Relaxed structures: CaY4Pt5

Films of CaY4Pt5 with (101) faces were cut to different thicknesses. Each has the bulk's composition, and bare surfaces. Indices refer to the conventional cell of the ordered crystal (P4/mmm). On the cubic axes of the simpler crystal in which Ca and Y aren't told apart, (101) is of the type {510}. The in-plane lattice was held at the bulk's, and all atoms relaxed.

CaY4Pt5 (P4/mmm), relaxed in PBEsol:
{"group": "P4/mmm", "cell": {"a": 3.454, "c": 17.276}, "sites": [["Ca", "1a", 0, 0, 0], ["Pt", "1d", 0.5, 0.5, 0.5], ["Pt", "2h", 0.5, 0.5, 0.1095], ["Pt", "2h", 0.5, 0.5, 0.3023], ["Y", "2g", 0, 0, 0.1999], ["Y", "2g", 0, 0, 0.4002]]}

The (101) surface of CaY4Pt5 (P4/mmm), 6.8 Å film, relaxed in r2SCAN:
20
Lattice="17.7819 0 0 0 3.4854 0 0 0 19.0981" pbc="T T F"
Y 9.988 0 6.816
Pt 1.37 1.743 6.945
Pt 4.51 1.743 7.087
Y 13.518 0 7.259
Ca 17.128 0 7.917
Pt 8.61 1.743 8.373
Pt 11.579 1.743 8.439
Y 2.811 0 8.499
Y 6.208 0 8.515
Pt 14.816 1.743 9.031
Pt 0.916 1.743 10.067
Y 9.525 0 10.583
Y 12.921 0 10.6
Pt 4.153 1.743 10.659
Pt 7.122 1.743 10.726
Ca 16.386 0 11.181
Y 2.214 0 11.839
Pt 11.222 1.743 12.011
Pt 14.362 1.743 12.153
Y 5.744 0 12.282

The (101) surface of CaY4Pt5 (P4/mmm), 6.8 Å film, relaxed in PBEsol:
20
Lattice="17.6181 0 0 0 3.4539 0 0 0 19.0981" pbc="T T F"
Y 9.896 0 6.823
Pt 1.376 1.727 6.968
Pt 4.446 1.727 7.117
Y 13.394 0 7.265
Ca 16.969 0 7.918
Pt 8.536 1.727 8.382
Y 2.781 0 8.53
Y 6.143 0 8.53
Pt 11.465 1.727 8.457
Pt 14.676 1.727 9.039
Pt 0.911 1.727 10.059
Y 9.444 0 10.568
Y 12.806 0 10.568
Pt 4.123 1.727 10.642
Pt 7.051 1.727 10.716
Ca 16.236 0 11.181
Y 2.193 0 11.834
Pt 11.141 1.727 11.981
Pt 14.211 1.727 12.13
Y 5.692 0 12.275

The (101) surface of CaY4Pt5 (P4/mmm), 10.2 Å film, relaxed in r2SCAN:
30
Lattice="17.7819 0 0 0 3.4854 0 0 0 22.4851" pbc="T T F"
Y 9.9 0 6.742
Pt 1.16 1.743 6.726
Y 13.44 0 7.313
Pt 4.728 1.743 7.265
Ca 17.013 0 7.868
Y 2.692 0 8.212
Pt 8.453 1.743 8.308
Pt 11.512 1.743 8.419
Y 6.197 0 8.883
Pt 14.746 1.743 9.094
Pt 0.824 1.743 9.836
Y 9.653 0 10.241
Pt 4.061 1.743 10.28
Y 12.984 0 10.727
Ca 16.415 0 11.243
Pt 7.524 1.743 11.243
Y 2.065 0 11.758
Y 5.396 0 12.244
Pt 10.988 1.743 12.205
Pt 14.225 1.743 12.649
Pt 0.303 1.743 13.391
Y 8.852 0 13.602
Pt 3.537 1.743 14.066
Pt 6.595 1.743 14.177
Y 12.357 0 14.273
Ca 15.818 0 14.617
Y 1.609 0 15.172
Pt 10.321 1.743 15.22
Y 5.149 0 15.743
Pt 13.889 1.743 15.759

The (101) surface of CaY4Pt5 (P4/mmm), 10.2 Å film, relaxed in PBEsol:
30
Lattice="17.6181 0 0 0 3.4539 0 0 0 22.4851" pbc="T T F"
Y 9.82 0 6.777
Pt 1.156 1.727 6.769
Y 13.322 0 7.342
Pt 4.69 1.727 7.31
Ca 16.849 0 7.886
Y 2.67 0 8.248
Pt 8.385 1.727 8.335
Pt 11.413 1.727 8.463
Y 6.145 0 8.917
Pt 14.603 1.727 9.127
Pt 0.813 1.727 9.834
Y 9.572 0 10.251
Pt 4.025 1.727 10.283
Y 12.866 0 10.733
Ca 16.264 0 11.243
Pt 7.455 1.727 11.243
Y 2.045 0 11.752
Y 5.338 0 12.234
Pt 10.885 1.727 12.202
Pt 14.097 1.727 12.651
Pt 0.307 1.727 13.358
Y 8.765 0 13.568
Pt 3.498 1.727 14.022
Pt 6.526 1.727 14.15
Y 12.24 0 14.237
Ca 15.679 0 14.599
Y 1.588 0 15.143
Pt 10.22 1.727 15.175
Y 5.09 0 15.708
Pt 13.754 1.727 15.716

The (101) surface of CaY4Pt5 (P4/mmm), 13.5 Å film, relaxed in r2SCAN:
40
Lattice="17.7819 0 0 0 3.4854 0 0 0 25.872" pbc="T T F"
Y 9.895 0 6.643
Pt 1.301 1.743 6.752
Y 13.458 0 7.218
Pt 4.782 1.743 7.386
Ca 17.07 0 7.767
Pt 8.403 1.743 8.213
Y 2.748 0 8.32
Pt 11.5 1.743 8.313
Y 6.19 0 9.035
Pt 14.782 1.743 8.996
Pt 0.806 1.743 9.805
Y 9.655 0 10.09
Pt 4.133 1.743 10.509
Y 13.013 0 10.607
Ca 16.403 0 11.181
Pt 7.526 1.743 11.265
Y 1.995 0 11.776
Pt 11.019 1.743 12.085
Y 5.473 0 12.482
Pt 14.235 1.743 12.578
Pt 0.131 1.743 13.294
Y 8.892 0 13.39
Pt 3.347 1.743 13.787
Y 12.371 0 14.096
Pt 6.839 1.743 14.607
Ca 15.744 0 14.691
Y 1.352 0 15.265
Pt 10.232 1.743 15.363
Y 4.71 0 15.782
Pt 13.559 1.743 16.067
Y 8.176 0 16.837
Pt 17.365 1.743 16.876
Y 11.618 0 17.552
Pt 2.866 1.743 17.559
Pt 5.963 1.743 17.659
Ca 15.077 0 18.105
Pt 9.584 1.743 18.486
Y 0.907 0 18.654
Pt 13.065 1.743 19.121
Y 4.47 0 19.229

The (101) surface of CaY4Pt5 (P4/mmm), 13.5 Å film, relaxed in PBEsol:
40
Lattice="17.6181 0 0 0 3.4539 0 0 0 25.872" pbc="T T F"
Y 9.809 0 6.692
Pt 1.311 1.727 6.829
Y 13.336 0 7.262
Pt 4.721 1.727 7.442
Ca 16.909 0 7.796
Pt 8.329 1.727 8.253
Y 2.726 0 8.401
Pt 11.395 1.727 8.367
Pt 14.64 1.727 9.038
Y 6.134 0 9.072
Pt 0.777 1.727 9.828
Y 9.569 0 10.117
Pt 4.104 1.727 10.544
Y 12.89 0 10.626
Ca 16.246 0 11.192
Pt 7.449 1.727 11.266
Y 1.971 0 11.788
Pt 10.922 1.727 12.103
Y 5.424 0 12.496
Pt 14.103 1.727 12.59
Pt 0.131 1.727 13.282
Y 8.809 0 13.376
Pt 3.311 1.727 13.769
Y 12.263 0 14.084
Pt 6.784 1.727 14.606
Ca 15.606 0 14.68
Y 1.344 0 15.246
Pt 10.129 1.727 15.328
Y 4.664 0 15.755
Pt 13.456 1.727 16.044
Y 8.1 0 16.8
Pt 17.211 1.727 16.834
Y 11.507 0 17.471
Pt 2.838 1.727 17.505
Pt 5.904 1.727 17.619
Ca 14.942 0 18.076
Pt 9.512 1.727 18.43
Y 0.897 0 18.61
Pt 12.922 1.727 19.043
Y 4.424 0 19.18
